Relaxed structures: Pb2STe

In Pb2STe, one Pb atom in 16 (6-fold site) was replaced by Ga, In or Bi. All runs used one cell of 32 atoms, in which the atoms and the lattice relaxed.

Pb2STe (Pmc21), relaxed in r2SCAN:
{"group": "Pmc2_1", "cell": {"a": 4.346, "b": 7.278, "c": 8.317}, "sites": [["Pb", "2a", 0, 0.011, 0.4873], ["Pb", "2b", 0.5, 0.472, 0.968], ["S", "2b", 0.5, 0.1405, 0.818], ["Te", "2a", 0, 0.3446, 0.2267]]}

Pb2STe (Pmc21), relaxed in PBEsol:
{"group": "Pmc2_1", "cell": {"a": 4.293, "b": 7.415, "c": 7.928}, "sites": [["Pb", "2a", 0, 0.0226, 0.5055], ["Pb", "2b", 0.5, 0.4442, 0.956], ["S", "2b", 0.5, 0.116, 0.8064], ["Te", "2a", 0, 0.342, 0.2321]]}

Pb2STe (Pmc21), relaxed in HSE06:
{"group": "Pmc2_1", "cell": {"a": 4.325, "b": 7.501, "c": 8.206}, "sites": [["Pb", "2a", 0, 0.0052, 0.4823], ["Pb", "2b", 0.5, 0.4605, 0.9697], ["S", "2b", 0.5, 0.1425, 0.8118], ["Te", "2a", 0, 0.3395, 0.2363]]}

Ga substituting for Pb (6-fold site) in Pb2STe (Pmc21), 1 in 16, relaxed in r2SCAN (doubtful: the result may have an error that comes from the set-up or the analysis):
32
Lattice="0 7.6406 8.2974 0 -7.2922 7.9503 8.6057 -7.4664 -0.1736" pbc="T T T"
Te 4.209 -4.871 1.886
S 2.223 -1.35 2.357
Pb 0 -0.225 3.615
Pb 2.176 -3.71 4.049
Pb 6.466 -3.66 3.974
Te 0 -2.299 6.051
Te 4.431 -2.3 6.143
S 2.176 -5.836 6.44
S 6.52 -5.826 6.378
S 2.086 1.64 6.551
Pb 4.327 -7.052 7.669
Pb 0 0.336 7.796
Pb 4.279 0.415 7.842
Pb 6.445 -11 7.854
Pb 6.579 -3.583 8.036
Pb 2.161 -3.534 8.027
Pb 2.026 3.884 8.209
Te 4.397 -4.696 10.01
Te 0 -4.76 10.059
S 6.568 -8.627 10.204
S 2.038 -1.161 10.378
S 6.383 -1.176 10.48
Te 0 2.237 10.723
Ga 0 -0.415 11.294
Pb 4.388 -7.466 11.589
Pb 4.218 0.001 11.762
Pb 2.14 -3.486 12.098
Pb 6.43 -3.536 12.173
Te 0 -1.697 13.677
Te 4.175 -2.126 14.267
S 6.43 -5.662 14.563
Pb 0 0.577 15.924

Ga substituting for Pb (6-fold site) in Pb2STe (Pmc21), 1 in 16, relaxed in PBEsol (doubtful: the result may have an error that comes from the set-up or the analysis):
32
Lattice="0 7.5906 8.1126 0 -7.2061 7.7378 8.4951 -7.3984 -0.1874" pbc="T T T"
Te 4.149 -4.833 1.868
S 2.207 -1.358 2.139
Pb 0 -0.291 3.431
Pb 6.364 -3.677 3.945
Pb 2.148 -3.681 4.006
Te 0 -2.231 5.924
Te 4.372 -2.251 6.012
S 2.158 -5.738 6.204
S 6.435 -5.72 6.172
S 2.06 1.678 6.36
Pb 4.282 -6.948 7.479
Pb 0 0.392 7.627
Pb 6.358 -10.858 7.687
Pb 4.213 0.451 7.667
Pb 2.137 -3.46 7.874
Pb 6.563 -3.466 7.905
Pb 1.933 3.932 8.092
Te 0 -4.7 9.847
Te 4.346 -4.64 9.793
S 6.471 -8.54 9.854
S 2.024 -1.142 10.041
S 6.288 -1.166 10.064
Te 0 2.26 10.456
Ga 0 -0.414 10.997
Pb 4.325 -7.423 11.255
Pb 4.17 -0.024 11.442
Pb 2.131 -3.485 11.87
Pb 6.348 -3.489 11.931
Te 0 -1.672 13.402
Te 4.123 -2.059 13.937
S 6.337 -5.546 14.129
Pb 0 0.648 15.535

Ga substituting for Pb (6-fold site) in Pb2STe (Pmc21), 1 in 16, relaxed in HSE06 (doubtful: the result may have an error that comes from the set-up or the analysis):
32
Lattice="0 7.6972 8.3481 0 -7.3139 7.9691 8.5344 -7.5056 -0.1895" pbc="T T T"
Te 4.181 -4.902 1.891
S 2.202 -1.38 2.369
Pb 0 -0.229 3.613
Pb 6.426 -3.657 3.978
Pb 2.163 -3.724 4.065
Te 0 -2.29 6.062
Te 4.39 -2.276 6.161
S 6.458 -5.84 6.409
S 2.163 -5.821 6.47
S 2.076 1.666 6.599
Pb 4.286 -7.066 7.693
Pb 0 0.35 7.824
Pb 6.392 -11.039 7.861
Pb 4.248 0.439 7.882
Pb 6.505 -3.611 8.053
Pb 2.142 -3.534 8.05
Pb 2.029 3.895 8.243
Te 4.353 -4.71 10.049
Te 0 -4.77 10.098
S 6.517 -8.67 10.238
S 2.017 -1.165 10.428
S 6.333 -1.189 10.527
Te 0 2.262 10.758
Ga 0 -0.373 11.35
Pb 4.346 -7.503 11.608
Pb 4.189 0.002 11.798
Pb 2.109 -3.466 12.136
Pb 6.371 -3.533 12.224
Te 0 -1.64 13.73
Te 4.145 -2.085 14.319
S 6.372 -5.63 14.628
Pb 0 0.626 15.974

In substituting for Pb (6-fold site) in Pb2STe (Pmc21), 1 in 16, relaxed in r2SCAN (doubtful: the result may have an error that comes from the set-up or the analysis):
32
Lattice="0 7.5667 8.2706 0 -7.4096 8.1188 8.5868 -7.4881 -0.0759" pbc="T T T"
Te 4.218 -4.943 1.941
S 2.145 -1.26 2.475
Pb 0 -0.086 3.821
Pb 6.413 -3.627 3.914
Pb 2.162 -3.607 3.991
Te 0 5.244 5.987
Te 0 -2.425 6.11
Te 4.377 -2.429 6.156
S 2.181 -6.053 6.535
S 6.486 -6.116 6.548
S 2.101 1.372 6.624
Pb 4.293 -7.279 7.884
Pb 0 0.14 7.945
Pb 6.405 -11.229 7.975
Pb 6.561 -3.793 8.025
Pb 4.294 0.209 7.96
Pb 2.182 -3.741 8.05
Pb 2.025 3.695 8.101
Te 4.369 -4.865 10.136
Te 0 -4.869 10.163
S 6.373 -8.725 10.514
Te 0 2.45 10.455
S 2.214 -1.237 10.59
S 6.441 -1.181 10.67
In 0 -0.241 11.757
Pb 4.306 -7.512 11.929
Pb 4.281 -0.024 12.005
Pb 2.174 -3.548 12.109
Pb 6.425 -3.528 12.186
Te 4.21 -2.351 14.35
S 6.405 -5.975 14.73
Pb 0 0.345 16.073

In substituting for Pb (6-fold site) in Pb2STe (Pmc21), 1 in 16, relaxed in PBEsol:
32
Lattice="0 7.4676 7.9707 0 -7.381 7.887 8.525 -7.4243 -0.0419" pbc="T T T"
Te 4.211 -4.869 1.832
S 2.137 -0.909 2.405
Pb 6.369 -3.343 3.622
Pb 2.146 -3.312 3.675
Pb 4.234 -7.281 3.913
Pb 0 0.15 3.946
Te 0 -2.48 5.841
Te 0 5.038 5.8
Te 4.324 -2.495 5.882
S 2.143 -6.425 6.294
S 6.422 -6.448 6.358
S 2.103 0.976 6.4
Pb 6.375 -11.467 7.545
Pb 6.493 -4.054 7.611
Pb 2.15 -4.043 7.587
Pb 2.032 3.37 7.653
Pb 4.254 -7.494 7.897
Pb 0 -0.118 7.935
Pb 4.271 -0.07 7.939
Te 0 -4.826 9.78
Te 4.314 -4.825 9.761
Te 0 2.492 9.965
S 6.351 -8.326 10.258
S 2.174 -0.902 10.3
S 6.388 -0.865 10.334
Pb 2.156 -3.3 11.551
Pb 6.379 -3.268 11.604
Pb 4.291 -7.237 11.842
In 0 0.055 11.757
Te 4.201 -2.451 13.811
S 6.382 -6.382 14.223
Pb 0 0.022 15.784

In substituting for Pb (6-fold site) in Pb2STe (Pmc21), 1 in 16, relaxed in HSE06 (doubtful: the result may have an error that comes from the set-up or the analysis):
32
Lattice="0 7.6735 8.2993 0 -7.3569 8.0031 8.6321 -7.5152 -0.1481" pbc="T T T"
Te 4.228 -4.925 1.921
S 2.164 -1.359 2.404
Pb 0 -0.183 3.676
Pb 2.181 -3.677 4.045
Pb 6.445 -3.653 3.955
Te 0 -2.348 6.077
Te 4.412 -2.328 6.155
S 6.528 -5.943 6.439
S 2.176 -5.892 6.486
S 2.104 1.573 6.587
Pb 4.319 -7.125 7.721
Pb 0 0.294 7.789
Pb 6.45 -11.121 7.905
Pb 4.313 0.39 7.869
Pb 6.562 -3.689 8.029
Pb 2.182 -3.606 8.053
Pb 2.071 3.826 8.177
Te 0 -4.777 10.124
Te 4.404 -4.767 10.072
S 6.386 -8.74 10.298
S 2.246 -1.224 10.447
S 6.468 -1.201 10.556
Te 0 2.417 10.596
In 0 -0.354 11.378
Pb 4.299 -7.535 11.686
Pb 4.333 -0.02 11.834
Pb 2.187 -3.495 12.107
Pb 6.451 -3.518 12.197
Te 0 -1.845 13.865
Te 4.22 -2.17 14.306
S 6.456 -5.734 14.637
Pb 0 0.572 15.973

Bi substituting for Pb (6-fold site) in Pb2STe (Pmc21), 1 in 16, relaxed in r2SCAN:
32
Lattice="0 7.3136 8.2786 0 -7.2559 8.2187 8.8061 -7.2847 -0.03" pbc="T T T"
Te 4.394 -4.751 1.912
S 2.184 -1.123 2.576
Pb 2.208 -3.502 3.937
Pb 6.591 -3.512 3.927
Pb 0 0.001 3.91
Te 0 -2.486 6.048
Te 0 4.84 6.024
Te 4.429 -2.482 6.073
S 2.214 -6.126 6.661
S 6.59 -6.13 6.668
S 2.216 1.155 6.698
Pb 6.608 -11.049 7.989
Pb 4.388 -7.239 8.037
Pb 2.199 -3.764 8.019
Pb 6.601 -3.772 8.028
Pb 0 0.033 8.006
Pb 4.418 0.045 8.067
Pb 2.205 3.513 8.058
Te 0 -4.728 10.164
Te 4.412 -4.722 10.16
Te 0 2.459 10.269
S 6.596 -8.321 10.846
S 6.623 -1.094 10.825
S 2.21 -1.036 10.876
Bi 0 -0.059 12.061
Pb 4.332 -7.227 12.181
Pb 2.215 -3.483 12.176
Pb 6.598 -3.473 12.186
Pb 4.474 0.058 12.211
Te 4.377 -2.453 14.321
S 6.592 -6.097 14.909
Pb 0 0.091 16.274

Bi substituting for Pb (6-fold site) in Pb2STe (Pmc21), 1 in 16, relaxed in PBEsol:
32
Lattice="0 7.4765 7.8415 0 -7.4239 7.7903 8.6609 -7.4502 -0.0256" pbc="T T T"
Te 4.334 -4.887 1.81
S 2.153 -0.886 2.345
Pb 2.177 -3.305 3.582
Pb 6.49 -3.317 3.574
Pb 4.351 -7.278 3.928
Pb 0 0.151 3.893
Te 0 -2.513 5.742
Te 0 4.958 5.735
Te 4.353 -2.531 5.765
S 2.146 -6.585 6.181
S 6.486 -6.506 6.256
S 2.175 0.944 6.281
Pb 6.502 -11.604 7.398
Pb 2.159 -4.153 7.424
Pb 6.504 -4.106 7.502
Pb 2.156 3.345 7.528
Pb 4.319 -7.558 7.805
Pb 0 -0.098 7.802
Pb 4.342 -0.108 7.83
Pb 0 7.329 7.883
Te 0 -4.857 9.619
Te 4.326 -4.861 9.626
Te 0 2.51 9.762
S 6.559 -8.245 10.235
S 6.508 -0.86 10.16
S 2.102 -0.795 10.261
Pb 2.171 -3.291 11.39
Pb 6.483 -3.279 11.398
Pb 4.31 -7.252 11.743
Bi 0 0.14 11.767
Te 4.308 -2.504 13.581
S 6.515 -6.558 13.997

Bi substituting for Pb (6-fold site) in Pb2STe (Pmc21), 1 in 16, relaxed in HSE06:
32
Lattice="0 7.4397 8.2113 0 -7.3809 8.1518 8.7676 -7.4103 -0.0298" pbc="T T T"
Te 4.385 -4.859 1.93
S 2.188 -1.14 2.534
Pb 2.205 -3.503 3.899
Pb 6.578 -3.518 3.901
Pb 0 -0.026 3.862
Te 0 -2.505 6.031
Te 0 4.942 6.022
Te 4.412 -2.507 6.06
S 2.194 -6.247 6.576
S 6.557 -6.225 6.574
S 2.211 1.185 6.604
Pb 6.584 -11.306 7.913
Pb 4.37 -7.338 7.944
Pb 2.184 -3.895 7.943
Pb 0 0.069 7.918
Pb 6.567 -3.893 7.963
Pb 4.398 0.072 7.974
Pb 2.201 3.517 7.993
Te 0 -4.841 10.114
Te 4.383 -4.829 10.112
Te 0 2.462 10.23
S 6.58 -1.11 10.716
S 6.635 -8.453 10.752
S 2.132 -1.043 10.781
Bi 0 -0.046 12.008
Pb 4.33 -7.371 12.064
Pb 2.189 -3.488 12.083
Pb 6.563 -3.473 12.08
Pb 4.438 0.039 12.093
Te 4.356 -2.477 14.242
S 6.574 -6.217 14.758
Pb 0 0.101 16.144
